Relaxed structures: In3Ga4P5As2

One point defect at a time was put into In3Ga4P5As2: P vacancy (site 3 of 5); As-on-Ga antisite (site 2 of 4). The perfect cell has 28 atoms. Its lattice was held, and the atoms relaxed.

In3Ga4P5As2 (Cm), relaxed in r2SCAN+D4:
{"group": "Cm", "cell": {"a": 17.555, "b": 4.009, "c": 9.84, "beta": 112.16}, "sites": [["As", "2a", 0.2871, 0, 0.6015], ["As", "2a", 0.4281, 0, 0.0345], ["Ga", "2a", 0.0702, 0.5, 0.7066], ["Ga", "2a", 0.1447, 0, 0.4268], ["Ga", "2a", 0.2137, 0.5, 0.153], ["Ga", "2a", 0.3581, 0.5, 0.5672], ["In", "2a", 0.0062, 0, 0.9875], ["In", "2a", 0.2757, 0, 0.8583], ["In", "2a", 0.4327, 0, 0.2999], ["P", "2a", 0.0829, 0.5, 0.4741], ["P", "2a", 0.149, 0, 0.1888], ["P", "2a", 0.2006, 0.5, 0.9028], ["P", "2a", 0.3515, 0.5, 0.3245], ["P", "2a", 0.4995, 0.5, 0.7246]]}

A neutral P vacancy (site 3 of 5) in In3Ga4P5As2 (Cm), 28-atom cell, relaxed in r2SCAN:
27
Lattice="0 -8.0487 0 8.81 -2.0122 -0.0074 5.0928 2.0122 9.1427" pbc="T T T"
In 8.799 -2.017 0.033
In 8.72 -6.036 0.133
P 4.853 -8.041 0.893
P 4.799 -4.027 0.987
In 3.298 -6.085 1.321
In 3.306 -1.958 1.325
P 7.769 -2.016 2.441
P 7.793 -6.037 2.515
Ga 6.45 -8.052 2.644
Ga 6.453 -4.024 2.701
As 2.17 -6.119 3.723
As 2.138 -1.92 3.715
Ga 9.713 -6.038 3.995
Ga 9.349 -1.994 4.238
P 5.378 -4.007 4.829
P 5.437 -0.019 4.809
Ga 4.146 -6.066 5.216
Ga 4.1 -1.982 5.192
P 8.862 -6.04 6.183
In 7.641 -3.758 6.164
In 7.679 -0.288 6.163
P 11.979 -8.031 7.414
P 11.975 -4.039 7.417
Ga 10.628 -6.03 7.753
Ga 11.023 -2.013 8.087
As 6.555 -3.973 8.631
As 6.573 -0.059 8.628

A neutral P vacancy (site 3 of 5) in In3Ga4P5As2 (Cm), 28-atom cell, relaxed in PBE:
27
Lattice="0 -8.1375 0 8.8998 -2.0344 -0.0074 5.1448 2.0344 9.2375" pbc="T T T"
In 8.88 -2.035 0.032
In 8.805 -6.099 0.145
P 4.898 -8.13 0.904
P 4.846 -4.072 1.002
In 3.333 -6.151 1.324
In 3.345 -1.982 1.329
P 7.866 -6.104 2.544
P 7.839 -2.038 2.458
Ga 6.51 -8.139 2.676
Ga 6.515 -4.07 2.733
As 2.169 -1.955 3.75
As 2.2 -6.181 3.757
Ga 9.799 -6.109 4.045
Ga 9.476 -2.021 4.227
P 5.438 -4.05 4.885
P 5.498 -0.021 4.866
Ga 4.196 -6.134 5.277
Ga 4.147 -2.004 5.253
In 7.725 -3.779 6.229
In 7.76 -0.308 6.237
P 8.939 -6.105 6.254
P 12.1 -8.118 7.492
P 12.102 -4.086 7.502
Ga 10.733 -6.094 7.831
Ga 11.132 -2.036 8.171
As 6.615 -4.013 8.719
As 6.632 -0.054 8.723

A neutral P vacancy (site 3 of 5) in In3Ga4P5As2 (Cm), 28-atom cell, relaxed in r2SCAN+D4:
27
Lattice="0 -8.0171 0 8.7776 -2.0043 -0.0075 5.0739 2.0043 9.1086" pbc="T T T"
In 8.767 -2.011 0.031
In 8.682 -6.014 0.132
P 4.837 -8.009 0.889
P 4.779 -4.011 0.982
In 3.282 -6.061 1.318
In 3.292 -1.949 1.323
P 7.746 -2.009 2.435
P 7.766 -6.013 2.507
Ga 6.428 -8.021 2.634
Ga 6.43 -4.008 2.689
As 2.163 -6.099 3.713
As 2.127 -1.908 3.704
Ga 9.68 -6.015 3.981
Ga 9.311 -1.985 4.239
P 5.36 -3.991 4.811
P 5.421 -0.021 4.792
Ga 4.136 -6.042 5.198
Ga 4.086 -1.976 5.172
In 7.619 -3.734 6.136
In 7.656 -0.292 6.138
P 8.825 -6.015 6.161
P 11.933 -7.999 7.384
P 11.927 -4.022 7.386
Ga 10.587 -6.006 7.722
Ga 10.971 -2.004 8.049
As 6.532 -3.957 8.591
As 6.551 -0.062 8.591

A neutral As-on-Ga antisite (site 2 of 4) in In3Ga4P5As2 (Cm), 28-atom cell, relaxed in r2SCAN:
28
Lattice="0 -8.0487 0 8.81 -2.0122 -0.0074 5.0928 2.0122 9.1427" pbc="T T T"
In 8.651 -6.04 0.105
In 8.681 -2.008 0.062
P 4.887 -8.038 0.909
P 4.895 -4.027 0.908
In 3.426 -6.031 1.34
In 3.407 -2.01 1.272
P 7.786 -6.041 2.507
P 7.864 -2.018 2.461
Ga 6.518 -8.095 2.633
Ga 6.513 -3.991 2.643
As 2.274 -2.019 3.633
As 2.233 -6.023 3.667
Ga 9.674 -6.004 3.97
Ga 9.709 -2.038 3.967
P 5.468 -0.149 4.736
P 5.456 -3.899 4.754
Ga 4.128 -2.018 5.227
As 4.175 -6.038 5.293
P 8.88 -6.028 6.177
P 8.937 -2.023 6.179
In 7.385 -3.999 6.401
In 7.403 -0.03 6.369
P 11.974 -4.027 7.408
P 11.854 -8.03 7.54
Ga 10.646 -6 7.766
Ga 10.683 -2.035 7.772
As 6.506 -4.011 8.836
As 6.484 -0.012 8.786

A neutral As-on-Ga antisite (site 2 of 4) in In3Ga4P5As2 (Cm), 28-atom cell, relaxed in PBE:
28
Lattice="0 -8.1375 0 8.8998 -2.0344 -0.0074 5.1448 2.0344 9.2375" pbc="T T T"
In 8.738 -6.108 0.108
In 8.768 -2.03 0.071
P 4.935 -8.13 0.917
P 4.94 -4.071 0.914
In 3.464 -6.099 1.342
In 3.445 -2.033 1.287
P 7.859 -6.104 2.529
P 7.929 -2.04 2.488
Ga 6.578 -8.179 2.667
Ga 6.571 -4.037 2.67
As 2.247 -6.091 3.689
As 2.304 -2.04 3.674
Ga 9.767 -6.07 4.006
Ga 9.799 -2.062 4.003
P 5.516 -3.954 4.814
P 5.523 -0.13 4.801
As 4.212 -6.103 5.338
Ga 4.182 -2.039 5.29
P 8.974 -6.097 6.241
P 9.027 -2.043 6.241
In 7.485 -0.028 6.441
In 7.47 -4.045 6.468
P 12.098 -4.072 7.49
P 11.992 -8.123 7.607
Ga 10.763 -6.071 7.845
Ga 10.796 -2.057 7.85
As 6.569 -4.056 8.925
As 6.549 -0.012 8.883

A neutral As-on-Ga antisite (site 2 of 4) in In3Ga4P5As2 (Cm), 28-atom cell, relaxed in r2SCAN+D4:
28
Lattice="0 -8.0171 0 8.7776 -2.0043 -0.0075 5.0739 2.0043 9.1086" pbc="T T T"
In 8.616 -6.017 0.106
In 8.647 -2 0.06
P 4.871 -8.005 0.904
P 4.881 -4.011 0.904
In 3.416 -6.006 1.341
In 3.396 -2.002 1.264
P 7.758 -6.019 2.501
P 7.841 -2.01 2.453
Ga 6.496 -8.066 2.62
Ga 6.494 -3.974 2.633
As 2.266 -2.012 3.615
As 2.234 -5.999 3.663
Ga 9.64 -5.982 3.956
Ga 9.678 -2.03 3.954
P 5.431 -3.885 4.732
P 5.444 -0.151 4.71
Ga 4.109 -2.01 5.206
As 4.168 -6.015 5.282
P 8.843 -6.004 6.154
P 8.903 -2.015 6.156
In 7.371 -0.03 6.338
In 7.352 -3.982 6.377
P 11.929 -4.011 7.379
P 11.803 -7.996 7.515
Ga 10.602 -5.973 7.736
Ga 10.642 -2.028 7.743
As 6.459 -0.013 8.749
As 6.484 -3.995 8.807
